Crystal record: Ba3Ir2CrO9 (P63/mmc)

The starting structure is that of Ba3Ru2CuO9 (Cmcm), with Cu replaced by Cr, and Ru replaced by Ir.

VASP relaxed the atoms and the lattice in PBE+U, with PBE PAW potentials (O, Cr_pv, Ba_sv_GW, Ir), a 520 eV cutoff, Gaussian smearing of 0.05 eV, U = 3.7 eV on Cr d and 5×5×2 k-points along the computed cell's own vectors. r2SCAN was run once at that geometry, with no U, from the same starting spins. Its potential for Cr has the 3p shell in the core. The spins are collinear and spin–orbit coupling is left out, so no moment has an orbital part. An atom's moment is the part within a sphere round it, so the atoms' moments needn't add up to the cell's. In a test, such moments on V to Ni lay typically 0.2 to 0.4 μB from measured ordered moments.

Computing times, on virtual CPUs of a shared Intel Xeon server
Method | k-points | Work | Runs | Total CPU time
PBE+U (VASP) | 5×5×2 | 1 cell of 30 atoms, relaxed | 14 | 73 h
r2SCAN (VASP) | 5×5×2 | 1 cell of 30 atoms, fixed geometry | 1 | 12 h
A total includes any relaxation, mostly from another method's geometry, and further runs for band edges, spin states, other properties or references, whose cells and meshes can differ.

In a metal, r2SCAN tends to overstate moments. The PBE+U formation energy is against the pure elements, each relaxed by the same method but with no U on Cr. It includes the fitted corrections of Wang et al. (2021) that the Materials Project uses: −0.687 eV for each O and −1.999 eV for each Cr. In a test on known compounds, such values lay typically 0.05 eV per atom from measured enthalpies, and over 0.18 in one case of ten. It doesn't show whether the crystal is stable against other compounds.

The crystal is hexagonal (P63/mmc). Its 30-atom cell in POSCAR format:
Ba3Ir2CrO9
1.0
2.8847 -4.9964 0
2.8847 4.9964 0
0 0 14.4191
O Cr Ba Ir
18 2 6 4
Direct
0.8334 0.6667 0.9203
0.6667 0.8334 0.0797
0.1666 0.3333 0.4203
0.3333 0.1666 0.5797
0.1666 0.3333 0.0797
0.3333 0.1666 0.9203
0.8334 0.6667 0.5797
0.6667 0.8334 0.4203
0.1666 0.8334 0.0797
0.8334 0.1666 0.9203
0.8334 0.1666 0.5797
0.1666 0.8334 0.4203
0.4858 0.5142 0.25
0.5142 0.4858 0.75
0.4858 0.9716 0.25
0.9716 0.4858 0.75
0.5142 0.0284 0.75
0.0284 0.5142 0.25
0 0 0
0 0 0.5
0.6667 0.3333 0.0838
0.3333 0.6667 0.9162
0.3333 0.6667 0.5838
0.6667 0.3333 0.4162
0 0 0.75
0 0 0.25
0.6667 0.3333 0.8431
0.3333 0.6667 0.1569
0.3333 0.6667 0.3431
0.6667 0.3333 0.6569

Spin moments in μB, in the same order of atoms:
PBE+U: −0.10 −0.10 −0.10 −0.10 −0.10 −0.10 −0.10 −0.10 −0.10 −0.10 −0.10 −0.10 −0.10 −0.10 −0.10 −0.10 −0.10 −0.10 2.79 2.79 0.00 0.00 0.00 0.00 −0.01 −0.01 −0.84 −0.84 −0.84 −0.84
r2SCAN: 0.15 0.15 0.15 0.15 0.15 0.15 0.15 0.15 0.15 0.15 0.15 0.15 0.09 0.09 0.09 0.09 0.09 0.09 2.71 2.71 0.00 0.00 0.00 0.00 0.01 0.01 0.86 0.86 0.86 0.86

Net spin moment of the 30-atom cell: PBE+U gives 0.06 μB, r2SCAN gives 11.80 μB
Formation energy: PBE+U gives −2.250 eV/atom
Volume: PBE+U gives 13.85 Å³ per atom

In PBE+U the state given has antiparallel spins that cancel, and no gap or one of under 0.1 eV. Its spins started with sizes of 4 μB on Cr and 1 μB on Ir. The crystal was relaxed from a start with parallel spins. No other order was tried, so the true one is left open. The relaxation kept the symmetry of the atoms and their starting spins. Any distortions of under 0.02 Å were then averaged out. The crystal started in the space group Cmcm and ended in P63/mmc. r2SCAN reached another spin state than PBE+U did.